Relaxed structures: CuInTe2

Sheets with different numbers of (001) layers were taken from layered CuInTe2, stacked as in the bulk. Each sheet stands free in vacuum, and its atoms and in-plane lattice relaxed.

CuInTe2 (P-4m2), relaxed in PBE+D3(BJ) (Quantum ESPRESSO):
{"group": "P-4m2", "cell": {"a": 4.28, "c": 5.823}, "sites": [["Cu", "1b", 0.5, 0.5, 0], ["In", "1a", 0, 0, 0], ["Te", "2g", 0, 0.5, 0.6893]]}

A sheet of CuInTe2 (P-4m2), 1 layer, relaxed in PBE+D3(BJ) (Quantum ESPRESSO):
4
Lattice="4.2434 0 0 0 4.2434 0 0 0 16.6134" pbc="T T F"
Te 0 2.122 6.481
In 0 0 8.307
Cu 2.122 2.122 8.307
Te 2.122 0 10.132

A sheet of CuInTe2 (P-4m2), 2 layers, relaxed in PBE+D3(BJ) (Quantum ESPRESSO):
8
Lattice="4.2509 0 0 0 4.2509 0 0 0 22.5" pbc="T T F"
Te 0 2.125 6.439
In 0 0 8.258
Cu 2.125 2.125 8.285
Te 2.125 0 10.086
Te 0 2.125 12.414
In 0 0 14.242
Cu 2.125 2.125 14.215
Te 2.125 0 16.061

A sheet of CuInTe2 (P-4m2), 3 layers, relaxed in PBE+D3(BJ) (Quantum ESPRESSO):
12
Lattice="4.2538 0 0 0 4.2538 0 0 0 28.3866" pbc="T T F"
Te 0 2.127 6.412
In 0 0 8.23
Cu 2.127 2.127 8.259
Te 2.127 0 10.056
Te 0 2.127 12.373
In 0 0 14.193
Cu 2.127 2.127 14.193
Te 2.127 0 16.014
Te 0 2.127 18.331
Cu 2.127 2.127 20.128
In 0 0 20.157
Te 2.127 0 21.974

A sheet of CuInTe2 (P-4m2), 5 layers, relaxed in PBE+D3(BJ) (Quantum ESPRESSO):
20
Lattice="4.2662 0 0 0 4.2662 0 0 0 40.1598" pbc="T T F"
Te 0 2.133 6.408
In 0 0 8.221
Cu 2.133 2.133 8.245
Te 2.133 0 10.042
Te 0 2.133 12.344
In 0 0 14.161
Cu 2.133 2.133 14.162
Te 2.133 0 15.977
Te 0 2.133 18.265
In 0 0 20.08
Cu 2.133 2.133 20.08
Te 2.133 0 21.895
Te 0 2.133 24.183
In 0 0 25.999
Cu 2.133 2.133 25.998
Te 2.133 0 27.815
Te 0 2.133 30.118
In 0 0 31.939
Cu 2.133 2.133 31.914
Te 2.133 0 33.752
